Relaxed structures: NiSi

The outermost plane of Ni on both faces of a (001) film of NiSi was replaced by Co, Pd or Pt. The film has 20 atoms in its cell. They relaxed, at the in-plane lattice that an earlier step gave it.

A (001) film of NiSi, about 11 Å thick, relaxed in PBE (VASP):
20
Lattice="4.5184 0 0 0 4.5184 0 0 0 22.9525" pbc="T T F"
Si 3.716 2.942 6.488
Ni 2.837 0.636 6.723
Si 0.577 0.642 7.077
Ni 1.517 2.887 7.457
Si 2.997 1.609 8.774
Ni 3.883 3.869 8.818
Si 1.579 3.85 9.601
Ni 0.698 1.602 9.735
Ni 2.932 0.692 10.989
Si 3.819 2.969 11.04
Si 0.699 0.71 11.913
Ni 1.587 2.951 11.963
Ni 3.82 3.861 13.218
Si 2.94 1.59 13.352
Ni 0.635 1.61 14.134
Si 1.522 3.868 14.179
Ni 3.001 0.628 15.496
Si 3.942 2.901 15.876
Ni 1.682 2.895 16.229
Si 0.802 0.683 16.464

A (001) film of NiSi, about 11 Å thick, with Co for the outermost Ni, relaxed in PBE (VASP):
20
Lattice="4.5184 0 0 0 4.5184 0 0 0 22.976" pbc="T T F"
Si 3.699 2.917 6.548
Co 2.898 0.657 6.755
Si 0.628 0.639 7.031
Ni 1.525 2.909 7.487
Si 2.991 1.58 8.773
Ni 3.892 3.855 8.828
Si 1.582 3.856 9.609
Ni 0.684 1.605 9.758
Ni 2.929 0.703 11.004
Si 3.813 2.977 11.045
Si 0.705 0.718 11.931
Ni 1.59 2.963 11.972
Ni 3.834 3.864 13.218
Si 2.936 1.597 13.367
Ni 0.627 1.596 14.148
Si 1.528 3.839 14.203
Ni 2.993 0.65 15.489
Si 3.89 2.898 15.945
Co 1.62 2.916 16.221
Si 0.82 0.658 16.428

A (001) film of NiSi, about 11 Å thick, with Pd for the outermost Ni, relaxed in PBE (VASP):
20
Lattice="4.5184 0 0 0 4.5184 0 0 0 22.976" pbc="T T F"
Si 3.813 2.96 6.432
Pd 2.816 0.674 6.477
Si 0.584 0.68 7.238
Ni 1.527 2.917 7.501
Si 2.981 1.601 8.773
Ni 3.861 3.847 8.837
Si 1.562 3.826 9.648
Ni 0.682 1.569 9.718
Ni 2.928 0.676 11.003
Si 3.828 2.948 11.062
Si 0.69 0.689 11.914
Ni 1.59 2.935 11.973
Si 2.956 1.567 13.328
Ni 3.836 3.828 13.258
Ni 0.658 1.587 14.139
Si 1.538 3.861 14.203
Ni 2.991 0.658 15.475
Si 3.935 2.939 15.738
Si 0.706 0.701 16.544
Pd 1.703 2.934 16.499

A (001) film of NiSi, about 11 Å thick, with Pt for the outermost Ni, relaxed in PBE (VASP):
20
Lattice="4.5184 0 0 0 4.5184 0 0 0 22.976" pbc="T T F"
Si 3.804 2.961 6.393
Pt 2.868 0.686 6.534
Si 0.624 0.673 7.215
Ni 1.516 2.927 7.472
Si 2.962 1.617 8.804
Ni 3.866 3.837 8.848
Si 1.562 3.821 9.641
Ni 0.673 1.561 9.694
Ni 2.923 0.669 11.02
Si 3.836 2.947 11.067
Si 0.682 0.688 11.909
Ni 1.595 2.928 11.956
Si 2.957 1.561 13.336
Ni 3.845 3.82 13.282
Ni 0.653 1.578 14.128
Si 1.557 3.876 14.172
Ni 3.002 0.668 15.504
Si 3.894 2.932 15.761
Pt 1.65 2.946 16.442
Si 0.714 0.702 16.583
